Relaxed structures: CdHgTe2

In CdHgTe2, every Te atom was replaced by S or Se. Each began in the structure of CdHgTe2, and the atoms and the lattice relaxed within its symmetry.

CdHgSe2 (P-4m2), relaxed in PBEsol (VASP):
{"group": "P-4m2", "cell": {"a": 4.333, "c": 6.102}, "sites": [["Cd", "1c", 0.5, 0.5, 0.5], ["Hg", "1a", 0, 0, 0], ["Se", "2g", 0, 0.5, 0.7472]]}
